Relaxed structures: Sc3InGa2N6

In Sc3InGa2N6, one In atom in 4 was replaced by Si, Hg or Pb. All runs used one cell of 48 atoms, in which the atoms and the lattice relaxed.

Si substituting for In in Sc3InGa2N6 (Cm), 1 in 4, relaxed in PBEsol:
48
Lattice="6.2227 1.56 5.0546 1.7936 6.2587 -5.0799 -1.8039 6.2616 5.0799" pbc="T T T"
Ga 1.862 6.26 -4.976
N 2.353 6.258 -2.982
Ga 0.899 4.677 -2.509
Ga 0.891 7.836 -2.513
N 4.436 7.826 -1.338
Sc 2.907 6.256 -0.892
Sc 2.925 9.397 -0.907
N 1.431 11.002 -0.457
N 1.409 4.664 -0.444
N 1.392 7.842 -0.435
Ga 0.126 3.026 -0.015
Ga 0.125 9.493 -0.007
N 6.678 6.255 0.453
In 5.054 4.669 0.824
In 5.037 7.821 0.837
N 3.645 2.958 1.216
N 3.479 6.246 1.279
N 3.482 9.398 1.277
Sc 2.055 1.558 1.676
Sc 2.015 4.7 1.657
Sc 2.02 7.822 1.674
Sc 2.049 10.956 1.682
N 0.503 3.144 2.047
N 0.518 6.256 2.077
N 0.507 9.38 2.054
N 5.727 4.7 3.036
N 5.739 7.821 3.002
N 5.729 10.947 3.042
Sc 4.203 3.111 3.374
Sc 4.19 6.261 3.418
Sc 4.191 9.383 3.423
Sc 4.204 12.538 3.386
N 2.653 4.676 3.711
N 2.645 10.965 3.719
N 2.682 7.823 3.886
Sc 1.15 6.27 4.19
Sc 1.145 9.366 4.184
N -0.383 7.785 4.601
Ga 6.186 7.828 5.087
N 4.877 3.124 5.53
N 4.597 6.487 5.586
N 4.594 9.162 5.589
In 3.266 4.714 5.903
Si 3.229 7.821 5.944
N 1.851 6.419 6.306
Ga 5.292 6.31 7.554
Ga 5.281 9.335 7.559
N 3.825 7.823 7.867

Hg substituting for In in Sc3InGa2N6 (Cm), 1 in 4, relaxed in PBEsol:
48
Lattice="6.2792 1.5812 5.0788 1.8172 6.3155 -5.1045 -1.8096 6.3113 5.102" pbc="T T T"
Ga 1.841 6.312 -5.051
N 2.342 6.316 -2.998
Ga 0.91 4.734 -2.536
Ga 0.919 7.898 -2.544
N 4.513 7.894 -1.363
Sc 2.946 6.312 -0.893
Sc 2.951 9.473 -0.897
N 1.468 4.742 -0.47
N 1.485 7.894 -0.471
N 1.457 11.042 -0.465
Ga 0.043 3.132 0.022
Ga 0.015 6.315 0.022
Ga 0.041 9.497 0.014
N 6.725 6.328 0.461
In 5.102 4.736 0.831
In 5.096 7.894 0.827
N 3.447 3.223 1.305
N 3.516 6.318 1.276
N 3.519 9.466 1.275
Sc 2.04 1.579 1.679
Sc 2.019 4.753 1.674
Sc 2.036 7.894 1.653
Sc 2.027 11.03 1.681
N 0.544 3.15 2.111
N 0.533 6.318 2.103
N 0.548 9.476 2.114
Ga -0.901 4.739 2.542
Ga -0.887 7.887 2.536
N 5.776 4.731 3.011
N 5.769 7.895 3.032
N 5.776 11.055 3.001
Sc 4.249 3.154 3.361
Sc 4.235 6.322 3.416
Sc 4.244 9.464 3.415
Sc 4.248 12.631 3.358
N 2.672 7.892 3.693
N 2.684 4.751 3.764
N 2.693 11.036 3.765
Sc 1.125 6.313 4.227
Sc 1.135 9.469 4.224
N -0.341 7.893 4.648
N 5 9.541 5.549
N 4.916 3.151 5.564
N 4.984 6.26 5.554
In 3.283 4.736 5.932
Hg 3.217 7.89 5.904
N 1.625 6.243 6.405
N 3.995 7.892 8.151

Pb substituting for In in Sc3InGa2N6 (Cm), 1 in 4, spin-polarized, relaxed in PBEsol:
48
Lattice="6.2882 1.5792 5.1127 1.8132 6.3165 -5.1331 -1.8132 6.3165 5.1331" pbc="T T T"
Ga 1.831 6.316 -5.085
N 2.334 6.314 -3.021
Ga 0.908 4.739 -2.565
Ga 0.91 7.899 -2.563
N 4.504 7.894 -1.36
Sc 2.939 6.315 -0.902
Sc 2.944 9.468 -0.896
N 1.472 4.745 -0.469
N 1.478 7.892 -0.473
N 1.46 11.035 -0.454
Ga 0.042 3.14 0.022
Ga 0.051 6.314 0.002
Ga 0.041 9.495 0.02
N 6.715 6.319 0.479
In 5.098 4.741 0.835
In 5.093 7.895 0.837
N 3.468 3.187 1.3
N 3.512 6.315 1.284
N 3.517 9.473 1.289
Sc 2.023 1.583 1.692
Sc 2.024 4.745 1.686
Sc 2.027 7.896 1.669
Sc 2.028 11.043 1.687
N 0.542 3.152 2.133
N 0.519 6.317 2.114
N 0.541 9.483 2.126
Ga -0.887 4.71 2.582
Ga -0.885 7.918 2.58
N 5.778 4.725 3.024
N 5.773 7.895 3.047
N 5.778 11.068 3.022
Sc 4.238 3.164 3.443
Sc 4.241 6.307 3.388
Sc 4.248 9.484 3.39
Sc 4.234 12.628 3.442
N 2.661 7.894 3.721
N 2.684 4.745 3.778
N 2.695 11.05 3.778
Sc 1.102 6.315 4.229
Sc 1.117 9.485 4.231
N -0.353 7.91 4.681
N 4.903 3.158 5.613
N 4.997 6.245 5.568
N 4.999 9.545 5.567
In 3.283 4.735 5.966
Pb 3.314 7.895 5.98
N 1.65 6.291 6.426
N 3.991 7.896 8.276
